Relaxed structures: Mg6ZnO7

Biaxial strain was applied to Mg6ZnO7 in the (11-20) plane. Positive strain is tensile. Indices refer to the conventional cell of the ordered crystal (R-3m). On the cubic axes of the simpler crystal in which Mg and Zn aren't told apart, (11-20) is of the type {110}. The atoms and the rest of the lattice relaxed, so that the only stress is the imposed one.

Mg6ZnO7 (R-3m), -0.5% biaxial strain in the (11-20) plane, relaxed in PBE (VASP):
{"group": "C2/m", "cell": {"a": 5.193, "b": 3.021, "c": 17.211, "beta": 95.77}, "sites": [["Mg", "4i", 0.0711, 0.5, 0.7135], ["Mg", "4i", 0.143, 0, 0.4288], ["Mg", "4i", 0.2149, 0.5, 0.1441], ["O", "2d", 0, 0.5, 0.5], ["O", "4i", 0.0718, 0, 0.2154], ["O", "4i", 0.142, 0.5, 0.9253], ["O", "4i", 0.2141, 0, 0.6423], ["Zn", "2a", 0, 0, 0]]}

Mg6ZnO7 (R-3m), +0.5% biaxial strain in the (11-20) plane, relaxed in PBE (VASP):
{"group": "C2/m", "cell": {"a": 5.246, "b": 3.007, "c": 17.384, "beta": 95.77}, "sites": [["Mg", "4i", 0.0712, 0.5, 0.7135], ["Mg", "4i", 0.1429, 0, 0.4288], ["Mg", "4i", 0.2145, 0.5, 0.1441], ["O", "2d", 0, 0.5, 0.5], ["O", "4i", 0.0717, 0, 0.2154], ["O", "4i", 0.1416, 0.5, 0.9253], ["O", "4i", 0.2142, 0, 0.6423], ["Zn", "2a", 0, 0, 0]]}

Mg6ZnO7 (R-3m), +1% biaxial strain in the (11-20) plane, relaxed in PBE (VASP):
{"group": "C2/m", "cell": {"a": 5.272, "b": 3.0, "c": 17.47, "beta": 95.77}, "sites": [["Mg", "4i", 0.0713, 0.5, 0.7135], ["Mg", "4i", 0.1429, 0, 0.4288], ["Mg", "4i", 0.2144, 0.5, 0.1441], ["O", "2d", 0, 0.5, 0.5], ["O", "4i", 0.0717, 0, 0.2154], ["O", "4i", 0.1413, 0.5, 0.9253], ["O", "4i", 0.2142, 0, 0.6423], ["Zn", "2a", 0, 0, 0]]}

Mg6ZnO7 (R-3m), +1% biaxial strain in the (11-20) plane, other dimensions held, relaxed in PBE (VASP):
{"group": "C2/m", "cell": {"a": 5.272, "b": 3.014, "c": 17.47, "beta": 95.77}, "sites": [["Mg", "4i", 0.0712, 0.5, 0.7135], ["Mg", "4i", 0.1429, 0, 0.4288], ["Mg", "4i", 0.2145, 0.5, 0.1441], ["O", "2d", 0, 0.5, 0.5], ["O", "4i", 0.0717, 0, 0.2154], ["O", "4i", 0.1415, 0.5, 0.9254], ["O", "4i", 0.2142, 0, 0.6423], ["Zn", "2a", 0, 0, 0]]}
